Relaxed structures: Ga3AlN2P2

In Ga3AlN2P2, every P atom was replaced by As or Sb. Each began in the structure of Ga3AlN2P2, and the atoms and the lattice relaxed within its symmetry.

Ga3AlN2P2 (Pm), relaxed in r2SCAN (VASP):
{"group": "Pm", "cell": {"a": 4.883, "b": 3.515, "c": 7.127, "beta": 90.2}, "sites": [["Al", "1a", 0.9522, 0, 0.4598], ["Ga", "1a", 0.0359, 0, 0.0273], ["Ga", "1b", 0.458, 0.5, 0.7851], ["Ga", "1b", 0.5352, 0.5, 0.2241], ["N", "1a", 0.758, 0, 0.2312], ["N", "1b", 0.2552, 0.5, 0.0232], ["P", "1a", 0.7549, 0, 0.7613], ["P", "1b", 0.2506, 0.5, 0.488]]}

Ga3AlN2P2 (Pm), relaxed in PBEsol (VASP):
{"group": "Pm", "cell": {"a": 4.863, "b": 3.502, "c": 7.133, "beta": 90.19}, "sites": [["Al", "1a", 0.9499, 0, 0.4592], ["Ga", "1a", 0.037, 0, 0.0277], ["Ga", "1b", 0.4564, 0.5, 0.7864], ["Ga", "1b", 0.5362, 0.5, 0.2234], ["N", "1a", 0.7569, 0, 0.2291], ["N", "1b", 0.2547, 0.5, 0.024], ["P", "1a", 0.756, 0, 0.7615], ["P", "1b", 0.2529, 0.5, 0.4885]]}

Ga3AlN2As2 (Pm), relaxed in r2SCAN (VASP):
{"group": "Pm", "cell": {"a": 4.946, "b": 3.593, "c": 7.31, "beta": 90.22}, "sites": [["Al", "1a", 0.943, 0, 0.4518], ["As", "1a", 0.7574, 0, 0.7619], ["As", "1b", 0.252, 0.5, 0.4873], ["Ga", "1a", 0.0419, 0, 0.0326], ["Ga", "1b", 0.4496, 0.5, 0.7935], ["Ga", "1b", 0.5412, 0.5, 0.2188], ["N", "1a", 0.7588, 0, 0.2262], ["N", "1b", 0.2561, 0.5, 0.028]]}

Ga3AlN2As2 (Pm), relaxed in PBEsol (VASP):
{"group": "Pm", "cell": {"a": 4.929, "b": 3.569, "c": 7.332, "beta": 90.22}, "sites": [["Al", "1a", 0.9388, 0, 0.4503], ["As", "1a", 0.76, 0, 0.7617], ["As", "1b", 0.2551, 0.5, 0.4882], ["Ga", "1a", 0.0437, 0, 0.0335], ["Ga", "1b", 0.4465, 0.5, 0.7956], ["Ga", "1b", 0.5428, 0.5, 0.2179], ["N", "1a", 0.7576, 0, 0.2233], ["N", "1b", 0.2555, 0.5, 0.0295]]}

Ga3AlN2Sb2 (Pm), relaxed in PBEsol (VASP):
{"group": "Pm", "cell": {"a": 4.498, "b": 3.329, "c": 9.666, "beta": 90.23}, "sites": [["Al", "1a", 0.8741, 0, 0.3919], ["Ga", "1a", 0.0146, 0, 0.0458], ["Ga", "1b", 0.3826, 0.5, 0.8529], ["Ga", "1b", 0.5141, 0.5, 0.2051], ["N", "1a", 0.7564, 0, 0.2036], ["N", "1b", 0.2518, 0.5, 0.0503], ["Sb", "1a", 0.8564, 0, 0.7724], ["Sb", "1b", 0.35, 0.5, 0.4779]]}

Ga3AlN2As2 (Pm), held on the lattice of Ga3AlN2P2, relaxed in r2SCAN (VASP):
{"group": "Pm", "cell": {"a": 4.883, "b": 3.515, "c": 7.127, "beta": 90.2}, "sites": [["Al", "1a", 0.9406, 0, 0.4525], ["As", "1a", 0.7583, 0, 0.7625], ["As", "1b", 0.2528, 0.5, 0.4866], ["Ga", "1a", 0.0455, 0, 0.0325], ["Ga", "1b", 0.4471, 0.5, 0.7928], ["Ga", "1b", 0.545, 0.5, 0.219], ["N", "1a", 0.7565, 0, 0.2243], ["N", "1b", 0.2541, 0.5, 0.0298]]}

Ga3AlN2As2 (Pm), held on the lattice of Ga3AlN2P2, relaxed in PBEsol (VASP):
{"group": "Pm", "cell": {"a": 4.863, "b": 3.502, "c": 7.133, "beta": 90.19}, "sites": [["Al", "1a", 0.9364, 0, 0.4511], ["As", "1a", 0.7609, 0, 0.7628], ["As", "1b", 0.2558, 0.5, 0.4871], ["Ga", "1a", 0.0475, 0, 0.0339], ["Ga", "1b", 0.4443, 0.5, 0.7947], ["Ga", "1b", 0.5468, 0.5, 0.2176], ["N", "1a", 0.7549, 0, 0.2213], ["N", "1b", 0.2534, 0.5, 0.0314]]}
